Crystal record: In6Al7 (R-3m)

The starting structure is a calculated one from the Alexandria database (agm005516023).

PBEsol: plane-wave DFT (our DFT code), gave the structure
HSE06: hybrid DFT (our DFT code), at the PBEsol geometry
PET-MAD-S 1.6: machine-learned potential, relaxed for itself

Computing times, on virtual CPUs of a shared AMD EPYC server
Method | k-points | One run
PBEsol (our DFT code) | 6×6×6 | 36 s on 1 CPU
r2SCAN (our DFT code) | 6×6×6 | 38 s on 1 CPU
mBEEF (VASP) | 6×6×6 | not given
HSE06 (our DFT code) | 6×6×6 | 2 min on 8 CPUs
HISS (our DFT code) | 6×6×6 | 2.2 min on 8 CPUs
PET-MAD-S 1.6 | n/a | under 1 s on 1 CPU
One run is the wall time to compute the 13-atom cell from scratch, at fixed geometry with those k-points, plus any analysis of its bands, orbitals and charges, which differs between methods.

PBEsol: This metal's shear constants change too much with the k-mesh or smearing to give. HSE06 tends to make a metal's bands too wide and its moments too large, so a GGA is often nearer to measurement. The density of states is a broadened average over interpolated bands, and can be 20% or more from the value at the Fermi level itself.

data_In6Al7
_symmetry_space_group_name_H-M 'R-3m'
_symmetry_Int_Tables_number 166
_cell_length_a 5.565
_cell_length_b 5.565
_cell_length_c 30.273
_cell_angle_alpha 90
_cell_angle_beta 90
_cell_angle_gamma 120
loop_
_atom_site_label
_atom_site_fract_x
_atom_site_fract_y
_atom_site_fract_z
Al1 0 0 0
Al2 0.3345 0.1673 0.0771
In1 0 0 0.1656
In2 0 0 0.3447
In3 0 0 0.4503

Property | PBEsol | HSE06 | PET-MAD-S 1.6
Formation energy (eV/atom) | 0.098 | n/a | 0.110
Volume per atom (Å³) | 20.82 | n/a | 20.65
Bulk modulus (GPa) | 56 | n/a | 57
Density of states within 0.4 eV of E_F (states/eV per atom) | 0.40 | 0.35 | n/a
Highest phonon at Γ (cm⁻¹) | 343 | n/a | 352

It has no band gap in PBEsol. It has none in HSE06 or HISS either. With 8×8×8 k-points in place of 6×6×6, PBEsol gives a density of states within 0.4 eV of E_F of 0.44 states/eV per atom.

At 0 K, PBEsol finds no imaginary vibration at the zone centre. In PBEsol it is unstable against its elements.